FeSbO4 (I41md)

The starting structure is Materials Project mp-761281.

Method
VASP relaxed the atoms and the lattice in PBE+U, with PBE PAW potentials (O, Fe_pv, Sb), a 520 eV cutoff, Gaussian smearing of 0.05 eV, U = 5.3 eV on Fe d and 5×5×5 k-points along the computed cell's own vectors. r2SCAN was run once at that geometry, with no U, from the same starting spins. The spins are collinear and spin–orbit coupling is left out, so no moment has an orbital part. An atom's moment is the part within a sphere round it, so the atoms' moments needn't add up to the cell's. In a test, such moments on V to Ni lay typically 0.2 to 0.4 μB from measured ordered moments. In a test, a search of spin orders like the one below ended with antiparallel spins for three in four known antiferromagnets, and with parallel ones for seven in eight ferromagnets.

Computing times, on virtual CPUs of a shared server
Method | k-points | Work | Runs | Total CPU time
PBE+U (VASP) | 5×5×5 | 1 cell of 12 atoms, relaxed | 7 | 58 min
r2SCAN (VASP) | 5×5×5 | 1 cell of 12 atoms, fixed geometry | 1 | 14 min
A total includes any relaxation, mostly from another method's geometry, and further runs for band edges, spin states, other properties or references, whose cells and meshes can differ.

The PBE+U formation energy is against the pure elements, each relaxed by the same method but with no U on Fe. It includes the fitted corrections of Wang et al. (2021) that the Materials Project uses: −0.687 eV for each O and −2.256 eV for each Fe. In a test on known compounds, such values lay typically 0.05 eV per atom from measured enthalpies, and over 0.18 in one case of ten. It doesn't show whether the crystal is stable against other compounds.

Structure
The crystal is tetragonal (I41md). Its 12-atom cell in POSCAR format:
FeSbO4
1.0
-3.3185 3.3185 3.1248
3.3185 -3.3185 3.1248
3.3185 3.3185 -3.1248
O Fe Sb
8 2 2
Direct
0.7463 0.4429 0.6966
0.2549 0.9465 0.6917
0.2997 0.4963 0.8034
0.8132 0.0049 0.8083
0.6929 0.4963 0.1966
0.1965 0.0049 0.1917
0.7463 0.0497 0.3034
0.2549 0.5632 0.3083
0.7403 0.7403 0
0.9903 0.4903 0.5
0.2573 0.2573 0
0.5073 0.0073 0.5

Spin moments in μB, in the same order of atoms:
PBE+U: −0.01 −0.05 0.01 0.05 0.01 0.05 −0.01 −0.05 4.30 −4.30 0.00 0.00
r2SCAN: −0.01 −0.06 0.01 0.06 0.01 0.06 −0.01 −0.06 4.12 −4.12 0.00 0.00

Results
Property | Method and value
Net spin moment of the 12-atom cell | PBE+U gives 0.00 μB, r2SCAN gives 0.00 μB
Formation energy | PBE+U gives −1.836 eV/atom
Volume | PBE+U gives 11.47 Å³ per atom

In PBE+U the state given has antiparallel spins that cancel, and a gap at the computed k-points. Its spins started with sizes of 5 μB on Fe. The crystal was first relaxed from a start with parallel spins, and two other patterns of signs were then tried at that geometry. The lower lay 87 meV per atom of Fe below the first state, so it was relaxed in its turn and is the one given. The first had parallel spins, with a net moment of 10.00 μB for this cell. An order that wasn't tried may lie lower. The relaxation kept the symmetry of the atoms and their starting spins. Any distortions of under 0.02 Å were then averaged out. The crystal started in the space group Imm2 and ended in I41md. That change may belong to this one state at 0 K, and need not be seen in a sample.